Computed properties of WTi2VSe8 (Cmm2)

This crystal was built from WTi2VO8 (Cmm2; itself made from VO2 by substitution) by replacing O by Se.

Method
Structure relaxed by r2SCAN in the program VASP. Also run on that structure: WC (Quantum ESPRESSO). Relaxed separately: PBEsol (VASP).

Computing times, on virtual CPUs of a shared Intel Xeon server
Method | k-points | One run
r2SCAN (VASP) | 6×6×5 | not given
PBEsol (VASP) | 6×6×5 | not given
WC (Quantum ESPRESSO) | 6×6×5 | 4.7 min on 16 CPUs
r2SCAN+rVV10 (VASP) | 6×6×5 | not given
One run is the wall time to compute the 12-atom cell from scratch, at fixed geometry with those k-points, plus any analysis of its bands, orbitals and charges, which differs between methods.

A machine-learned potential finds that this structure, once disturbed, distorts and gains at least 30 meV per atom. r2SCAN tends to overstate a metal's moments. The density of states is a broadened average over interpolated bands, and can be 20% or more from the value at the Fermi level itself. The spins were started parallel, and another order may lie lower.

Structure
The crystal is orthorhombic (Cmm2). Its primitive cell in fractional coordinates:
a, b, c = 6.126, 6.126, 7.129 Å; α, β, γ = 90°, 90°, 90.66°
Se 0.6992 0.3008 0.0028
Se 0.3008 0.6992 0.0028
Se 0.7971 0.7971 0.2496
Se 0.2029 0.2029 0.2496
Se 0.7045 0.2955 0.4987
Se 0.2955 0.7045 0.4987
Se 0.7982 0.7982 0.7511
Se 0.2018 0.2018 0.7511
Ti 0 0 0.9986
Ti 0.5 0.5 0.7419
V 0 0 0.4994
W 0.5 0.5 0.2558

Properties
Formation energy (eV/atom): r2SCAN gives −0.798, PBEsol gives −0.666
Spin moment per atom (μB): r2SCAN gives 0.23, PBEsol gives 0.07, WC gives 0.14
Volume per atom (Å³): r2SCAN gives 22.29, PBEsol gives 21.11
Density of states within 0.4 eV of E_F (states/eV per atom): r2SCAN gives 0.50, PBEsol gives 0.64, WC gives 0.66

It has no band gap in r2SCAN.